Relaxed structures: HfZr5P6

In HfZr5P6, one Zr atom in 15 (site 3 of 3) was replaced by Ti, Ta or W. All runs used one cell of 36 atoms, in which the atoms and the lattice relaxed.

HfZr5P6 (C2/m), relaxed in r2SCAN:
{"group": "C2/m", "cell": {"a": 6.461, "b": 11.2, "c": 6.484, "beta": 109.58}, "sites": [["Hf", "2a", 0, 0, 0], ["P", "4i", 0.2474, 0, 0.7511], ["P", "8j", 0.248, 0.1648, 0.2482], ["Zr", "2d", 0, 0.5, 0.5], ["Zr", "4g", 0, 0.332, 0], ["Zr", "4h", 0, 0.1691, 0.5]]}

HfZr5P6 (C2/m), relaxed in PBEsol:
{"group": "C2/m", "cell": {"a": 6.389, "b": 11.084, "c": 6.421, "beta": 109.58}, "sites": [["Hf", "2a", 0, 0, 0], ["P", "4i", 0.2476, 0, 0.7507], ["P", "8j", 0.2482, 0.165, 0.2484], ["Zr", "2d", 0, 0.5, 0.5], ["Zr", "4g", 0, 0.3323, 0], ["Zr", "4h", 0, 0.169, 0.5]]}

HfZr5P6 (C2/m), relaxed in HSE06:
{"group": "C2/m", "cell": {"a": 6.426, "b": 11.141, "c": 6.459, "beta": 109.6}, "sites": [["Hf", "2a", 0, 0, 0], ["P", "4i", 0.248, 0, 0.7508], ["P", "8j", 0.2485, 0.1651, 0.2487], ["Zr", "2d", 0, 0.5, 0.5], ["Zr", "4g", 0, 0.3317, 0], ["Zr", "4h", 0, 0.1691, 0.5]]}

HfZr5P6 (C2/m), relaxed in HISS:
{"group": "C2/m", "cell": {"a": 6.417, "b": 11.122, "c": 6.449, "beta": 109.63}, "sites": [["Hf", "2a", 0, 0, 0], ["P", "4i", 0.2479, 0, 0.7508], ["P", "8j", 0.2484, 0.1651, 0.2486], ["Zr", "2d", 0, 0.5, 0.5], ["Zr", "4g", 0, 0.3319, 0], ["Zr", "4h", 0, 0.169, 0.5]]}

Ti substituting for Zr (site 3 of 3) in HfZr5P6 (C2/m), 1 in 15, relaxed in r2SCAN:
36
Lattice="-1.0571 -5.5853 -6.0921 -1.0571 5.5853 -6.0921 8.6074 0 -6.095" pbc="T T T"
P 4.36 -0.001 -16.76
P 6.549 -3.746 -13.712
P 3.268 -1.842 -13.699
P 6.465 0.001 -13.699
P 3.266 1.841 -13.699
Zr 4.329 -3.711 -12.186
Hf -2.1 -0.022 -12.161
Hf 4.329 -0.005 -12.186
Zr 4.329 3.714 -12.186
P 5.39 -1.842 -10.673
P 2.192 0.001 -10.673
P -1.052 1.84 -10.67
P 5.392 1.841 -10.673
P -1.025 -1.888 -10.637
Ti 0.025 -3.658 -9.139
Zr 6.468 -3.698 -9.146
Zr 3.235 -1.891 -9.14
Zr 0.025 -0.013 -9.139
Zr 6.475 0.002 -9.138
Zr 3.246 1.888 -9.134
Zr 0.025 3.699 -9.139
Zr 6.48 3.695 -9.14
P 1.076 -1.888 -7.641
P 7.55 -1.844 -7.603
P 4.298 -0.001 -7.612
P 1.102 1.84 -7.607
Zr 2.155 -3.71 -6.101
Zr -1.043 -1.863 -6.083
Hf 2.15 -0.022 -6.117
Zr -1.048 1.875 -6.085
Zr 2.15 3.723 -6.103
P 3.222 -1.844 -4.585
P 3.165 1.839 -4.569
P 0.066 0.052 -4.533
Zr 4.297 0.002 -3.05
P 2.098 0.052 -1.56

Ti substituting for Zr (site 3 of 3) in HfZr5P6 (C2/m), 1 in 15, relaxed in PBEsol:
36
Lattice="-1.0438 -5.5265 -6.0321 -1.0438 5.5265 -6.0321 8.5132 0 -6.0374" pbc="T T T"
P 4.31 -0.001 -16.595
P 6.487 -3.706 -13.576
P 3.235 -1.825 -13.567
P 6.399 0 -13.569
P 3.231 1.823 -13.569
Zr 4.284 -3.671 -12.068
Hf 4.284 -0.001 -12.068
Zr 4.284 3.671 -12.068
Hf -2.07 -0.032 -12.029
P 5.333 -1.825 -10.569
P 2.169 0 -10.567
P -1.037 1.822 -10.565
P 5.336 1.823 -10.567
P -1.005 -1.878 -10.526
Zr 6.4 -3.661 -9.055
Zr 3.204 -1.867 -9.051
Zr 6.402 -0.001 -9.054
Zr 6.407 3.659 -9.053
Ti 0.027 -3.618 -9.049
Zr 0.027 -0.007 -9.049
Zr 3.211 1.866 -9.049
Zr 0.027 3.654 -9.049
P 1.06 -1.878 -7.572
P 7.467 -1.824 -7.532
P 4.257 -0.001 -7.54
P 1.091 1.822 -7.533
Hf 2.124 -0.032 -6.069
Zr 2.125 3.697 -6.054
Zr 2.137 -3.674 -6.037
Zr -1.027 -1.829 -6.012
Zr -1.039 1.852 -6.029
P 3.188 -1.824 -4.539
P 0.072 0.061 -4.479
P 3.125 1.821 -4.527
Zr 4.253 -0.001 -3.018
P 2.07 0.061 -1.555

Ti substituting for Zr (site 3 of 3) in HfZr5P6 (C2/m), 1 in 15, relaxed in HSE06:
36
Lattice="-1.0489 -5.5549 -6.0648 -1.0489 5.5549 -6.0648 8.5628 0 -6.0716" pbc="T T T"
P 4.335 -0.001 -16.686
P 6.524 -3.726 -13.655
P 3.254 -1.835 -13.642
P 6.44 0.002 -13.643
P 3.252 1.833 -13.643
Zr 4.31 -3.687 -12.134
Hf -2.08 -0.035 -12.091
Hf 4.31 -0.005 -12.134
Zr 4.31 3.692 -12.134
P -1.01 -1.886 -10.582
P 5.366 -1.835 -10.626
P 2.18 0.002 -10.626
P -1.038 1.831 -10.618
P 5.368 1.833 -10.625
Zr 6.436 -3.678 -9.111
Ti 0.029 -3.617 -9.098
Zr 3.22 -1.878 -9.095
Zr 0.029 -0.017 -9.098
Zr 6.44 -0.002 -9.102
Zr 3.233 1.877 -9.092
Zr 0.029 3.675 -9.098
Zr 6.449 3.677 -9.109
P 1.067 -1.886 -7.615
P 7.509 -1.838 -7.577
P 4.285 -0.001 -7.582
P 1.096 1.831 -7.579
Zr 2.144 -3.684 -6.076
Zr -1.028 -1.851 -6.053
Hf 2.137 -0.035 -6.106
Zr -1.038 1.871 -6.056
Zr 2.134 3.704 -6.079
P 3.209 -1.838 -4.562
P 0.071 0.061 -4.504
P 3.145 1.829 -4.548
Zr 4.278 -0.002 -3.037
P 2.084 0.061 -1.563

Ti substituting for Zr (site 3 of 3) in HfZr5P6 (C2/m), 1 in 15, relaxed in HISS:
36
Lattice="-1.0466 -5.5443 -6.0548 -1.0466 5.5443 -6.0548 8.5509 0 -6.0627" pbc="T T T"
P 4.333 -0.001 -16.659
P 6.517 -3.718 -13.634
P 3.25 -1.831 -13.62
P 6.432 0.001 -13.621
P 3.248 1.83 -13.621
Zr 4.305 -3.682 -12.115
Hf -2.076 -0.033 -12.074
Hf 4.305 -0.005 -12.115
Zr 4.305 3.687 -12.115
P -1.007 -1.883 -10.565
P 5.36 -1.831 -10.609
P 2.178 0.001 -10.609
P -1.036 1.828 -10.602
P 5.362 1.83 -10.608
Zr 6.429 -3.672 -9.096
Ti 0.03 -3.614 -9.084
Zr 3.214 -1.876 -9.082
Zr 0.03 -0.015 -9.084
Zr 6.435 0 -9.085
Zr 3.228 1.873 -9.079
Zr 0.03 3.669 -9.084
Zr 6.443 3.669 -9.093
P 1.066 -1.883 -7.602
P 7.5 -1.833 -7.564
P 4.277 -0.001 -7.571
P 1.096 1.828 -7.566
Zr 2.142 -3.677 -6.065
Hf 2.135 -0.033 -6.093
Zr 2.132 3.697 -6.068
Zr -1.026 -1.848 -6.044
Zr -1.036 1.867 -6.047
P 3.204 -1.833 -4.556
P 0.071 0.06 -4.498
P 3.139 1.826 -4.541
Zr 4.269 0 -3.035
P 2.081 0.06 -1.559

Ta substituting for Zr (site 3 of 3) in HfZr5P6 (C2/m), 1 in 15, relaxed in r2SCAN:
36
Lattice="-1.0566 -5.5798 -6.0986 -1.0566 5.5798 -6.0986 8.6075 0 -6.1022" pbc="T T T"
P 4.355 -0.004 -16.773
P 6.552 -3.753 -13.72
P 3.267 -1.838 -13.714
P 6.467 0.003 -13.713
P 3.265 1.839 -13.714
P 6.494 3.734 -13.713
Zr 4.33 -3.706 -12.2
Hf -2.105 -0.041 -12.151
Hf 4.33 -0.004 -12.2
Zr 4.33 3.715 -12.2
P 5.392 -1.838 -10.685
P 2.192 0.003 -10.686
P -1.05 1.834 -10.679
P 5.394 1.839 -10.685
Zr 6.464 -3.695 -9.158
Zr 6.498 3.685 -9.163
Ta 0.026 -3.572 -9.149
Zr 3.218 -1.895 -9.138
Zr 0.026 -0.04 -9.149
Zr 6.476 0.002 -9.145
Zr 3.252 1.885 -9.143
Zr 0.026 3.689 -9.149
P 1.088 -1.872 -7.635
P 4.304 -0.004 -7.627
P 1.101 1.834 -7.618
Zr 2.153 -3.701 -6.112
Zr -1.034 -1.872 -6.118
Hf 2.157 -0.041 -6.146
Zr -1.045 1.879 -6.087
Zr 2.142 3.708 -6.081
P 3.222 -1.846 -4.587
P 3.164 1.827 -4.58
P 0.02 3.708 -4.563
P 0.077 0.058 -4.536
Zr 4.296 0.002 -3.057
P 2.087 0.058 -1.564

Ta substituting for Zr (site 3 of 3) in HfZr5P6 (C2/m), 1 in 15, relaxed in PBEsol:
36
Lattice="-1.0432 -5.5225 -6.0392 -1.0432 5.5225 -6.0392 8.517 0 -6.0459" pbc="T T T"
Hf 6.437 -0.039 -18.077
P 4.309 -0.004 -16.609
P 6.484 -3.711 -13.584
P 3.237 -1.821 -13.585
P 6.404 0.002 -13.586
P 3.233 1.823 -13.585
Zr 4.287 -3.668 -12.083
Hf 4.287 -0.002 -12.083
Zr 4.287 3.673 -12.083
P 5.337 -1.821 -10.581
P 2.17 0.002 -10.58
P -1.035 1.818 -10.576
P 5.341 1.823 -10.581
Zr 6.4 -3.659 -9.069
Ta 0.029 -3.565 -9.06
Zr 3.192 -1.872 -9.06
Zr 0.029 -0.026 -9.06
Zr 6.41 0.002 -9.063
Zr 3.218 1.863 -9.058
Zr 0.029 3.647 -9.06
Zr 6.425 3.65 -9.067
P 1.076 -1.857 -7.563
P 4.265 -0.004 -7.557
P 7.47 -1.826 -7.544
P 1.092 1.818 -7.544
Hf 2.137 -0.039 -6.088
Zr 2.137 -3.67 -6.048
Zr -1.024 -1.839 -6.039
Zr -1.037 1.852 -6.033
Zr 2.125 3.684 -6.041
P 3.19 -1.826 -4.543
P 0.078 0.057 -4.49
P 3.134 1.812 -4.543
P 0.024 3.665 -4.517
Zr 4.251 0.002 -3.024
P 2.066 0.057 -1.551

Ta substituting for Zr (site 3 of 3) in HfZr5P6 (C2/m), 1 in 15, relaxed in HSE06:
36
Lattice="-1.0513 -5.55 -6.0718 -1.0513 5.55 -6.0718 8.5669 0 -6.0758" pbc="T T T"
P 4.33 -0.004 -16.696
P 6.518 -3.732 -13.661
P 3.251 -1.831 -13.656
P 6.442 0.004 -13.655
P 3.248 1.832 -13.657
P 6.461 3.709 -13.658
Zr 4.31 -3.687 -12.146
Hf 4.31 0 -12.146
Zr 4.31 3.696 -12.146
Hf 7.522 5.504 -12.099
P 5.368 -1.831 -10.636
P 2.177 0.004 -10.638
P -1.041 1.825 -10.627
P 5.371 1.832 -10.635
Zr 6.429 -3.677 -9.116
Ta 0.026 -3.541 -9.108
Zr 3.196 -1.886 -9.092
Zr 0.026 -0.053 -9.108
Zr 6.445 -0.001 -9.104
Zr 3.241 1.873 -9.105
Zr 0.026 3.672 -9.108
Zr 6.474 3.664 -9.129
P 1.084 -1.861 -7.6
P 4.289 -0.004 -7.597
P 1.093 1.825 -7.59
Zr 2.145 -3.673 -6.09
Zr -1.021 -1.863 -6.096
Hf 2.149 -0.046 -6.122
Zr -1.042 1.877 -6.055
Zr 2.125 3.687 -6.049
P 3.21 -1.841 -4.562
P 3.153 1.818 -4.56
P 0.074 0.06 -4.514
P 0.019 3.689 -4.545
Zr 4.277 -0.001 -3.045
P 2.081 0.06 -1.559

Ta substituting for Zr (site 3 of 3) in HfZr5P6 (C2/m), 1 in 15, relaxed in HISS:
36
Lattice="-1.0514 -5.5396 -6.0611 -1.0514 5.5396 -6.0611 8.5553 0 -6.0629" pbc="T T T"
P 4.323 -0.005 -16.665
P 6.508 -3.727 -13.636
P 3.244 -1.827 -13.63
P 6.431 0.004 -13.628
P 3.241 1.828 -13.631
P 6.45 3.702 -13.632
Zr 4.302 -3.68 -12.123
Hf 4.302 0 -12.123
Zr 4.302 3.689 -12.123
Hf 7.511 5.492 -12.077
P 5.359 -1.827 -10.617
P 2.173 0.004 -10.619
P -1.042 1.82 -10.608
P 5.362 1.828 -10.615
Zr 6.418 -3.669 -9.097
Ta 0.024 -3.521 -9.092
Zr 3.186 -1.884 -9.072
Zr 0.024 -0.06 -9.092
Zr 6.436 -0.001 -9.086
Zr 3.236 1.87 -9.088
Zr 0.024 3.666 -9.092
Zr 6.468 3.656 -9.114
P 1.083 -1.856 -7.583
P 4.28 -0.005 -7.581
P 1.09 1.82 -7.576
Zr 2.141 -3.664 -6.08
Zr -1.018 -1.86 -6.09
Hf 2.144 -0.048 -6.109
Zr -1.042 1.875 -6.042
Zr 2.118 3.679 -6.033
P 3.204 -1.838 -4.553
P 0.073 0.061 -4.506
P 3.146 1.813 -4.55
P 0.017 3.684 -4.539
Zr 4.27 -0.001 -3.038
P 2.077 0.061 -1.556

W substituting for Zr (site 3 of 3) in HfZr5P6 (C2/m), 1 in 15, relaxed in r2SCAN:
36
Lattice="-1.0718 -5.5889 -6.0827 -1.0718 5.5889 -6.0827 8.5953 0 -6.0627" pbc="T T T"
P 3.236 -1.851 -13.66
P 6.435 -0.004 -13.661
P 3.232 1.835 -13.664
P 6.46 3.724 -13.657
Zr 4.301 -3.691 -12.152
Hf 4.301 -0.017 -12.152
Zr 4.301 3.724 -12.152
Zr 1.068 -1.888 -12.117
P 5.366 -1.851 -10.644
P 2.167 -0.004 -10.643
P -1.073 1.824 -10.646
P 5.37 1.835 -10.64
P 5.386 5.586 -10.634
Zr 6.44 -3.7 -9.119
W 0.003 -3.322 -9.121
Zr 3.185 -1.903 -9.107
Zr 0.003 -0.099 -9.121
Zr 6.438 -0.029 -9.106
Zr 3.234 1.889 -9.103
Zr 0.003 3.684 -9.121
Zr 6.489 3.686 -9.115
Zr 3.236 5.559 -9.116
P 1.089 -1.868 -7.574
P 4.288 -0.003 -7.587
P 1.08 1.824 -7.596
P 7.647 1.808 -7.627
Zr 2.149 -3.723 -6.075
Zr -1.062 -1.888 -6.125
Hf 2.143 -0.05 -6.118
Zr -1.07 1.866 -6.084
Hf -1.064 5.539 -6.04
P 3.214 -1.865 -4.565
P -0.011 3.721 -4.585
P 0.096 0.1 -4.469
P 3.099 1.808 -4.512
P 2.055 0.1 -1.608

W substituting for Zr (site 3 of 3) in HfZr5P6 (C2/m), 1 in 15, relaxed in PBEsol:
36
Lattice="-1.055 -5.5321 -6.0139 -1.055 5.5321 -6.0139 8.5102 0 -6.0029" pbc="T T T"
P 3.214 -1.836 -13.512
P 6.384 0 -13.513
P 3.207 1.821 -13.519
P 6.404 3.682 -13.51
Zr 4.267 -3.659 -12.02
Hf 4.267 -0.014 -12.02
Zr 4.267 3.678 -12.02
Hf 7.459 5.482 -11.967
P 5.319 -1.836 -10.529
P 2.149 0 -10.528
P -1.056 1.804 -10.533
P 5.326 1.821 -10.522
P 5.334 5.524 -10.517
Zr 6.383 -3.669 -9.024
W 0.012 -3.326 -9.019
Zr 3.166 -1.878 -9.018
Zr 0.012 -0.068 -9.019
Zr 6.373 -0.026 -9.016
Zr 3.206 1.864 -9.003
Zr 0.012 3.613 -9.019
Zr 6.422 3.655 -9.009
Zr 3.216 5.506 -9.011
P 1.082 -1.845 -7.495
P 4.255 -0.008 -7.51
P 1.079 1.804 -7.505
P 7.567 1.793 -7.537
Hf 2.13 -0.05 -6.06
Zr 2.123 -3.694 -6.018
Zr -1.044 -1.854 -6.034
Zr -1.045 1.838 -6.006
Zr 2.123 3.678 -5.99
P 3.185 -1.85 -4.517
P 3.077 1.793 -4.476
P -0.003 3.687 -4.529
P 0.122 0.114 -4.384
P 2.011 0.114 -1.627

W substituting for Zr (site 3 of 3) in HfZr5P6 (C2/m), 1 in 15, relaxed in HSE06:
36
Lattice="-1.0671 -5.5639 -6.0535 -1.0671 5.5639 -6.0535 8.5507 0 -6.0324" pbc="T T T"
P 4.287 -0.003 -16.632
P 3.217 -1.846 -13.596
P 6.405 -0.003 -13.598
P 3.212 1.828 -13.602
P 6.422 3.699 -13.593
Zr 4.278 -3.672 -12.093
Hf 4.278 -0.017 -12.093
Hf 7.486 5.513 -12.05
P 5.338 -1.846 -10.59
P 2.15 -0.003 -10.588
P -1.065 1.813 -10.588
P 5.344 1.828 -10.584
Zr 6.404 -3.681 -9.075
W 0.002 -3.285 -9.077
Zr 3.159 -1.898 -9.059
Zr 0.002 -0.123 -9.077
Zr 6.404 -0.037 -9.058
Zr 3.218 1.882 -9.057
Zr 0.002 3.667 -9.077
Zr 6.464 3.666 -9.073
Zr 3.219 5.527 -9.074
P 4.268 -0.003 -7.554
P 1.07 1.813 -7.565
P 7.609 1.799 -7.597
P 1.088 -1.858 -7.525
Zr -1.052 -1.88 -6.097
Hf 2.136 -0.05 -6.082
Zr -1.066 1.862 -6.053
Zr 2.138 -3.702 -6.047
Zr 5.345 -1.853 -6.039
Zr 2.123 3.683 -6.003
P -0.016 3.706 -4.575
P 3.201 -1.865 -4.539
P 3.08 1.799 -4.482
P 0.101 0.116 -4.428
P 2.038 0.116 -1.619

W substituting for Zr (site 3 of 3) in HfZr5P6 (C2/m), 1 in 15, relaxed in HISS:
36
Lattice="-1.0693 -5.5529 -6.0487 -1.0693 5.5529 -6.0487 8.5332 0 -6.0214" pbc="T T T"
P 4.271 0 -16.614
P 3.203 -1.841 -13.582
P 6.383 -0.008 -13.585
P 3.199 1.821 -13.586
P 6.403 3.694 -13.577
Zr 4.263 -3.661 -12.079
Hf 4.263 -0.02 -12.079
Zr 1.068 1.86 -12.08
Zr 7.458 1.86 -12.079
Hf 7.465 5.504 -12.042
P 5.323 -1.841 -10.577
P 2.143 -0.008 -10.573
P -1.069 1.806 -10.575
P 5.327 1.821 -10.573
Zr 6.388 -3.669 -9.06
W -0.004 -3.256 -9.069
Zr -0.004 -0.145 -9.069
Zr -0.004 3.67 -9.069
Zr 6.451 3.654 -9.064
Zr 3.202 5.514 -9.068
Zr 3.144 -1.899 -9.046
Zr 6.394 -0.039 -9.042
Zr 3.207 1.884 -9.05
P 1.062 1.806 -7.562
P 7.595 1.796 -7.588
P 1.088 -1.856 -7.507
P 4.255 0 -7.544
Zr -1.051 -1.878 -6.094
Hf 2.131 -0.048 -6.068
Zr 5.332 -1.848 -6.031
Zr 2.113 3.675 -5.994
P -0.026 3.697 -4.581
P 3.193 -1.859 -4.533
P 3.07 1.796 -4.473
P 0.091 0.114 -4.434
P 2.04 0.114 -1.605
